Relaxed structures: SrZnSbF

One point defect at a time was put into SrZnSbF: F vacancy; Sr vacancy; Sb vacancy. The perfect cell has 32 atoms. Its lattice was held, and the atoms relaxed.

SrZnSbF (P4/nmm), relaxed in r2SCAN:
{"group": "P4/nmm", "origin": 2, "cell": {"a": 4.297, "c": 9.46}, "sites": [["F", "2b", 0.25, 0.75, 0.5], ["Sb", "2c", 0.25, 0.25, 0.8226], ["Sr", "2c", 0.25, 0.25, 0.3619], ["Zn", "2a", 0.25, 0.75, 0]]}

SrZnSbF (P4/nmm), relaxed in r2SCAN+D3(BJ)-ATM:
{"group": "P4/nmm", "origin": 2, "cell": {"a": 4.279, "c": 9.39}, "sites": [["F", "2b", 0.25, 0.75, 0.5], ["Sb", "2c", 0.25, 0.25, 0.8216], ["Sr", "2c", 0.25, 0.25, 0.3612], ["Zn", "2a", 0.25, 0.75, 0]]}

A neutral F vacancy in SrZnSbF (P4/nmm), 32-atom cell, spin-polarized, relaxed in r2SCAN:
{"group": "I-4m2", "cell": {"a": 8.594, "c": 18.919}, "sites": [["F", "2b", 0, 0, 0.5], ["F", "4f", 0, 0.5, 0.5001], ["F", "8g", 0.2496, 0.2496, 0], ["Sb", "8i", 0, 0.2484, 0.3377], ["Sb", "8i", 0, 0.249, 0.8399], ["Sr", "8i", 0, 0.2496, 0.5693], ["Sr", "8i", 0, 0.2581, 0.072], ["Zn", "2c", 0, 0.5, 0.25], ["Zn", "2d", 0, 0.5, 0.75], ["Zn", "4e", 0, 0, 0.2485], ["Zn", "8h", 0.2485, 0.2515, 0.75]]}

A neutral F vacancy in SrZnSbF (P4/nmm), 32-atom cell, spin-polarized, relaxed in PBEsol:
{"group": "I-4m2", "cell": {"a": 8.537, "c": 18.601}, "sites": [["F", "2b", 0, 0, 0.5], ["F", "4f", 0, 0.5, 0.0002], ["F", "8g", 0.2488, 0.2488, 0], ["Sb", "8i", 0, 0.2478, 0.3388], ["Sb", "8i", 0, 0.2489, 0.8417], ["Sr", "8i", 0, 0.2498, 0.5697], ["Sr", "8i", 0, 0.2587, 0.0731], ["Zn", "2c", 0, 0.5, 0.25], ["Zn", "2d", 0, 0.5, 0.75], ["Zn", "4e", 0, 0, 0.2481], ["Zn", "8h", 0.2479, 0.2521, 0.75]]}

A neutral F vacancy in SrZnSbF (P4/nmm), 32-atom cell, spin-polarized, relaxed in r2SCAN+D3(BJ)-ATM:
{"group": "I-4m2", "cell": {"a": 8.559, "c": 18.779}, "sites": [["F", "2b", 0, 0, 0.5], ["F", "4f", 0, 0.5, 0.5002], ["F", "8g", 0.2495, 0.2495, 0], ["Sb", "8i", 0, 0.2485, 0.3383], ["Sb", "8i", 0, 0.2489, 0.8404], ["Sr", "8i", 0, 0.2496, 0.5697], ["Sr", "8i", 0, 0.2576, 0.0721], ["Zn", "2c", 0, 0.5, 0.25], ["Zn", "2d", 0, 0.5, 0.75], ["Zn", "4e", 0, 0, 0.2487], ["Zn", "8h", 0.2486, 0.2514, 0.75]]}

A neutral Sr vacancy in SrZnSbF (P4/nmm), 32-atom cell, relaxed in r2SCAN:
{"group": "I4mm", "cell": {"a": 8.594, "c": 18.919}, "sites": [["F", "8d", 0, 0.2442, 0.7475], ["F", "8d", 0, 0.279, 0.2559], ["Sb", "2a", 0, 0, 0.4107], ["Sb", "2a", 0, 0, 0.9119], ["Sb", "4b", 0, 0.5, 0.4147], ["Sb", "8c", 0.2476, 0.2476, 0.0895], ["Sr", "2a", 0, 0, 0.6794], ["Sr", "4b", 0, 0.5, 0.1808], ["Sr", "8c", 0.2461, 0.2461, 0.3106], ["Zn", "8d", 0, 0.2456, 0.5018], ["Zn", "8d", 0, 0.2485, 0.0014]]}

A neutral Sr vacancy in SrZnSbF (P4/nmm), 32-atom cell, relaxed in PBEsol:
{"group": "I4mm", "cell": {"a": 8.537, "c": 18.601}, "sites": [["F", "8d", 0, 0.2442, 0.7472], ["F", "8d", 0, 0.2779, 0.2557], ["Sb", "2a", 0, 0, 0.4099], ["Sb", "2a", 0, 0, 0.9099], ["Sb", "4b", 0, 0.5, 0.4134], ["Sb", "8c", 0.2463, 0.2463, 0.0911], ["Sr", "2a", 0, 0, 0.6783], ["Sr", "4b", 0, 0.5, 0.1804], ["Sr", "8c", 0.2461, 0.2461, 0.3109], ["Zn", "8d", 0, 0.2457, 0.5026], ["Zn", "8d", 0, 0.2482, 0.001]]}

A neutral Sr vacancy in SrZnSbF (P4/nmm), 32-atom cell, relaxed in r2SCAN+D3(BJ)-ATM:
{"group": "I4mm", "cell": {"a": 8.559, "c": 18.779}, "sites": [["F", "8d", 0, 0.2444, 0.7475], ["F", "8d", 0, 0.2775, 0.2555], ["Sb", "2a", 0, 0, 0.4107], ["Sb", "2a", 0, 0, 0.9109], ["Sb", "4b", 0, 0.5, 0.4141], ["Sb", "8c", 0.2468, 0.2468, 0.0902], ["Sr", "2a", 0, 0, 0.6789], ["Sr", "4b", 0, 0.5, 0.1805], ["Sr", "8c", 0.2459, 0.2459, 0.311], ["Zn", "8d", 0, 0.2459, 0.5022], ["Zn", "8d", 0, 0.2481, 0.0011]]}

A neutral Sb vacancy in SrZnSbF (P4/nmm), 32-atom cell, relaxed in r2SCAN:
{"group": "I4mm", "cell": {"a": 8.594, "c": 18.919}, "sites": [["F", "8d", 0, 0.243, 0.2551], ["F", "8d", 0, 0.2499, 0.7509], ["Sb", "2a", 0, 0, 0.9143], ["Sb", "4b", 0, 0.5, 0.4129], ["Sb", "8c", 0.2452, 0.2452, 0.5863], ["Sr", "2a", 0, 0, 0.1812], ["Sr", "2a", 0, 0, 0.6812], ["Sr", "4b", 0, 0.5, 0.1815], ["Sr", "8c", 0.2461, 0.2461, 0.8219], ["Zn", "8d", 0, 0.2205, 0.4895], ["Zn", "8d", 0, 0.2536, 0.0024]]}

A neutral Sb vacancy in SrZnSbF (P4/nmm), 32-atom cell, relaxed in PBEsol:
{"group": "I4mm", "cell": {"a": 8.537, "c": 18.601}, "sites": [["F", "8d", 0, 0.2428, 0.2547], ["F", "8d", 0, 0.2502, 0.7511], ["Sb", "2a", 0, 0, 0.9131], ["Sb", "4b", 0, 0.5, 0.412], ["Sb", "8c", 0.2444, 0.2444, 0.587], ["Sr", "2a", 0, 0, 0.1798], ["Sr", "2a", 0, 0, 0.6813], ["Sr", "4b", 0, 0.5, 0.1809], ["Sr", "8c", 0.2464, 0.2464, 0.8225], ["Zn", "8d", 0, 0.2221, 0.49], ["Zn", "8d", 0, 0.2528, 0.0022]]}

A neutral Sb vacancy in SrZnSbF (P4/nmm), 32-atom cell, relaxed in r2SCAN+D3(BJ)-ATM:
{"group": "I4mm", "cell": {"a": 8.559, "c": 18.779}, "sites": [["F", "8d", 0, 0.2428, 0.2548], ["F", "8d", 0, 0.2502, 0.7512], ["Sb", "2a", 0, 0, 0.914], ["Sb", "4b", 0, 0.5, 0.4125], ["Sb", "8c", 0.2447, 0.2447, 0.5866], ["Sr", "2a", 0, 0, 0.1803], ["Sr", "2a", 0, 0, 0.6815], ["Sr", "4b", 0, 0.5, 0.1813], ["Sr", "8c", 0.2466, 0.2466, 0.8224], ["Zn", "8d", 0, 0.2202, 0.489], ["Zn", "8d", 0, 0.2535, 0.0025]]}
